Monoclinic NaCoSi2O6 from first principles

The starting structure is that of NaMnSi2O6 (C2/c), with Mn replaced by Co.

Method
VASP relaxed the atoms and the lattice in PBE+U, with PBE PAW potentials (O, Na_pv, Si, Co), a 520 eV cutoff, Gaussian smearing of 0.05 eV, U = 3.32 eV on Co d and 4×4×5 k-points along the computed cell's own vectors. r2SCAN was run once at that geometry, with no U, from the same starting spins. The spins are collinear and spin–orbit coupling is left out, so no moment has an orbital part. An atom's moment is the part within a sphere round it, so the atoms' moments needn't add up to the cell's. In a test, such moments on V to Ni lay typically 0.2 to 0.4 μB from measured ordered moments. In a test, a search of spin orders like the one below ended with antiparallel spins for three in four known antiferromagnets, and with parallel ones for seven in eight ferromagnets.

Computing times, on virtual CPUs of a shared Intel Xeon server
Method | k-points | Work | Runs | Total CPU time
PBE+U (VASP) | 4×4×5 | 1 cell of 20 atoms, relaxed | 16 | 5.8 h
r2SCAN (VASP) | 4×4×5 | 1 cell of 20 atoms, fixed geometry | 1 | 39 min
A total includes any relaxation, mostly from another method's geometry, and further runs for band edges, spin states, other properties or references, whose cells and meshes can differ.

The PBE+U formation energy is against the pure elements, each relaxed by the same method but with no U on Co. It includes the fitted corrections of Wang et al. (2021) that the Materials Project uses: −0.687 eV for each O and −1.638 eV for each Co. In a test on known compounds, such values lay typically 0.05 eV per atom from measured enthalpies, and over 0.18 in one case of ten. It doesn't show whether the crystal is stable against other compounds.

Structure
The crystal is monoclinic (C2/c). Its 20-atom cell in extended XYZ format, in Å:
20
Lattice="4.9098 -4.4548 -0.1015 4.9098 4.4548 -0.1015 -1.5713 0 5.097" pbc="T T T"
O 5.591 -0.051 2.385
O 3.443 -0.051 -0.039
O 2.657 0.051 2.509
O 4.805 0.051 4.933
O 5.983 -2.275 0.916
O 3.051 -2.275 1.43
O 2.265 2.275 3.978
O 5.197 2.275 3.464
O 7.337 0.702 4.276
O 0.126 0.702 3.167
O 0.911 -0.702 0.618
O 8.123 -0.702 1.727
Na 4.517 1.833 1.173
Na 3.731 -1.833 3.721
Si 6.544 -0.793 1.259
Si 5.759 0.793 3.808
Si 2.49 -0.793 1.086
Si 1.704 0.793 3.635
Co 4.517 -3.508 1.173
Co 3.731 3.508 3.721

Spin moments in μB, in the same order of atoms:
PBE+U: 0.00 0.00 0.00 0.00 0.13 0.13 −0.13 −0.13 0.06 0.06 −0.06 −0.06 0.00 0.00 0.01 −0.01 0.01 −0.01 3.12 −3.12
r2SCAN: 0.00 0.00 0.00 0.00 0.15 0.15 −0.15 −0.15 0.07 0.07 −0.07 −0.07 0.00 0.00 0.00 0.00 0.00 0.00 3.08 −3.08

Results
Net spin moment of the 20-atom cell: PBE+U gives 0.00 μB, r2SCAN gives 0.00 μB
Formation energy: PBE+U gives −2.583 eV/atom
Volume: PBE+U gives 11.08 Å³ per atom

In PBE+U the state given has antiparallel spins that cancel, and a gap at the computed k-points. Its spins started with sizes of 4 μB on Co. The crystal was first relaxed from a start with parallel spins, and one other pattern of signs was then tried at that geometry. That lay 32 meV per atom of Co below the first state, so it was relaxed in its turn and is the one given. The first had parallel spins, with a net moment of 8.00 μB for this cell. An order that wasn't tried may lie lower. The same was done from low starting moments on Co, which ended 27 meV per atom higher, with no moment on Co. The relaxation kept the symmetry of the atoms and their starting spins. Any distortions of under 0.02 Å were then averaged out.